Relaxed structures: SrLaPSe

One point defect at a time was put into SrLaPSe: P vacancy; Sr interstitial. The perfect cell has 28 atoms. Its lattice was held, and the atoms relaxed.

SrLaPSe (R3m), relaxed in PBEsol (VASP):
{"group": "R3m", "cell": {"a": 4.308, "c": 21.222}, "sites": [["La", "3a", 0, 0, 0.5102], ["P", "3a", 0, 0, 0.2478], ["Se", "3a", 0, 0, 0.7565], ["Sr", "3a", 0, 0, 0.0005]]}

A neutral P vacancy in SrLaPSe (R3m), 28-atom cell, spin-polarized, relaxed in PBEsol (VASP):
{"group": "R3", "cell": {"a": 11.399, "c": 21.222}, "sites": [["La", "3a", 0, 0, 0.204], ["La", "9b", 0.0457, 0.8092, 0.8716], ["La", "9b", 0.1329, 0.4158, 0.2072], ["P", "9b", 0.0509, 0.8097, 0.132], ["P", "9b", 0.1412, 0.4257, 0.4658], ["Se", "3a", 0, 0, 0.9572], ["Se", "9b", 0.0462, 0.811, 0.6227], ["Se", "9b", 0.1441, 0.4309, 0.9584], ["Sr", "3a", 0, 0, 0.7139], ["Sr", "9b", 0.0488, 0.803, 0.3795], ["Sr", "9b", 0.144, 0.4299, 0.7141]]}

A neutral Sr interstitial in SrLaPSe (R3m), 28-atom cell, relaxed in PBEsol (VASP):
{"group": "R3", "cell": {"a": 11.399, "c": 21.222}, "sites": [["La", "3a", 0, 0, 0.3355], ["La", "9b", 0.0444, 0.8098, 0.0166], ["La", "9b", 0.1438, 0.4269, 0.3456], ["P", "3a", 0, 0, 0.6099], ["P", "9b", 0.0439, 0.8068, 0.2739], ["P", "9b", 0.1424, 0.4331, 0.6102], ["Se", "3a", 0, 0, 0.1021], ["Se", "9b", 0.0529, 0.8181, 0.7652], ["Se", "9b", 0.1344, 0.4197, 0.0988], ["Sr", "3a", 0, 0, 0.4825], ["Sr", "3a", 0, 0, 0.8576], ["Sr", "9b", 0.0553, 0.6064, 0.1948], ["Sr", "9b", 0.1403, 0.4284, 0.857]]}

A neutral Sr interstitial in SrLaPSe (R3m), 28-atom cell, relaxed in r2SCAN (VASP):
{"group": "R3", "cell": {"a": 11.541, "c": 21.53}, "sites": [["La", "3a", 0, 0, 0.8085], ["La", "9b", 0.0497, 0.2394, 0.4642], ["La", "9b", 0.1438, 0.7118, 0.7932], ["P", "3a", 0, 0, 0.5336], ["P", "9b", 0.0431, 0.2337, 0.1995], ["P", "9b", 0.1404, 0.7108, 0.5356], ["Se", "3a", 0, 0, 0.0406], ["Se", "9b", 0.0477, 0.2464, 0.7102], ["Se", "9b", 0.1505, 0.719, 0.0439], ["Sr", "3a", 0, 0, 0.2852], ["Sr", "3a", 0, 0, 0.6607], ["Sr", "9b", 0.0454, 0.2386, 0.9525], ["Sr", "9b", 0.115, 0.7267, 0.2808]]}
